Relaxed structures: PtMn

A uniaxial stress strained PtMn along [100]. Positive strain is tensile. The atoms and the rest of the lattice relaxed, so that the only stress is the imposed one.

PtMn (P4/mmm), spin-polarized, relaxed in HISS (doubtful: the run may have ended in a false, metastable or unconverged electronic or spin state):
{"group": "P4/mmm", "cell": {"a": 2.905, "c": 3.641}, "sites": [["Mn", "1a", 0, 0, 0], ["Pt", "1d", 0.5, 0.5, 0.5]]}

PtMn (P4/mmm), +0.75% uniaxial strain along [100], spin-polarized, relaxed in PBEsol (doubtful: the run may have ended in a false, metastable or unconverged electronic or spin state):
{"group": "Pmmm", "cell": {"a": 2.745, "b": 2.762, "c": 3.68}, "sites": [["Mn", "1a", 0, 0, 0], ["Pt", "1h", 0.5, 0.5, 0.5]]}

PtMn (P4/mmm), +0.75% uniaxial strain along [100], spin-polarized, relaxed in HSE06 (doubtful: the run may have ended in a false, metastable or unconverged electronic or spin state):
{"group": "Pmmm", "cell": {"a": 2.893, "b": 2.911, "c": 3.631}, "sites": [["Mn", "1a", 0, 0, 0], ["Pt", "1h", 0.5, 0.5, 0.5]]}

PtMn (P4/mmm), +0.75% uniaxial strain along [100], spin-polarized, relaxed in HISS (doubtful: the run may have ended in a false, metastable or unconverged electronic or spin state):
{"group": "Pmmm", "cell": {"a": 2.907, "b": 2.926, "c": 3.623}, "sites": [["Mn", "1a", 0, 0, 0], ["Pt", "1h", 0.5, 0.5, 0.5]]}

PtMn (P4/mmm), +1.5% uniaxial strain along [100], spin-polarized, relaxed in PBEsol (doubtful: the run may have ended in a false, metastable or unconverged electronic or spin state):
{"group": "Pmmm", "cell": {"a": 2.748, "b": 2.783, "c": 3.663}, "sites": [["Mn", "1a", 0, 0, 0], ["Pt", "1h", 0.5, 0.5, 0.5]]}

PtMn (P4/mmm), +1.5% uniaxial strain along [100], spin-polarized, relaxed in HSE06 (doubtful: the run may have ended in a false, metastable or unconverged electronic or spin state):
{"group": "Pmmm", "cell": {"a": 2.899, "b": 2.933, "c": 3.607}, "sites": [["Mn", "1a", 0, 0, 0], ["Pt", "1h", 0.5, 0.5, 0.5]]}

PtMn (P4/mmm), +1.5% uniaxial strain along [100], spin-polarized, relaxed in HISS (doubtful: the run may have ended in a false, metastable or unconverged electronic or spin state):
{"group": "Pmmm", "cell": {"a": 2.912, "b": 2.948, "c": 3.6}, "sites": [["Mn", "1a", 0, 0, 0], ["Pt", "1h", 0.5, 0.5, 0.5]]}

PtMn (P4/mmm), +2.25% uniaxial strain along [100], spin-polarized, relaxed in PBEsol (doubtful: the run may have ended in a false, metastable or unconverged electronic or spin state):
{"group": "Pmmm", "cell": {"a": 2.75, "b": 2.804, "c": 3.646}, "sites": [["Mn", "1a", 0, 0, 0], ["Pt", "1h", 0.5, 0.5, 0.5]]}

PtMn (P4/mmm), +2.25% uniaxial strain along [100], spin-polarized, relaxed in HSE06 (doubtful: the run may have ended in a false, metastable or unconverged electronic or spin state):
{"group": "Pmmm", "cell": {"a": 2.901, "b": 2.955, "c": 3.588}, "sites": [["Mn", "1a", 0, 0, 0], ["Pt", "1h", 0.5, 0.5, 0.5]]}

PtMn (P4/mmm), +2.25% uniaxial strain along [100], spin-polarized, relaxed in HISS (doubtful: the run may have ended in a false, metastable or unconverged electronic or spin state):
{"group": "Pmmm", "cell": {"a": 2.915, "b": 2.97, "c": 3.581}, "sites": [["Mn", "1a", 0, 0, 0], ["Pt", "1h", 0.5, 0.5, 0.5]]}

PtMn (P4/mmm), +2.25% uniaxial strain along [100], other dimensions held, spin-polarized, relaxed in PBEsol (doubtful: the run may have ended in a false, metastable or unconverged electronic or spin state):
{"group": "Pmmm", "cell": {"a": 2.742, "b": 2.804, "c": 3.697}, "sites": [["Mn", "1a", 0, 0, 0], ["Pt", "1h", 0.5, 0.5, 0.5]]}

PtMn (P4/mmm), +2.25% uniaxial strain along [100], other dimensions held, spin-polarized, relaxed in HSE06 (doubtful: the run may have ended in a false, metastable or unconverged electronic or spin state):
{"group": "Pmmm", "cell": {"a": 2.89, "b": 2.955, "c": 3.651}, "sites": [["Mn", "1a", 0, 0, 0], ["Pt", "1h", 0.5, 0.5, 0.5]]}

PtMn (P4/mmm), +2.25% uniaxial strain along [100], other dimensions held, spin-polarized, relaxed in HISS (doubtful: the run may have ended in a false, metastable or unconverged electronic or spin state):
{"group": "Pmmm", "cell": {"a": 2.905, "b": 2.97, "c": 3.641}, "sites": [["Mn", "1a", 0, 0, 0], ["Pt", "1h", 0.5, 0.5, 0.5]]}
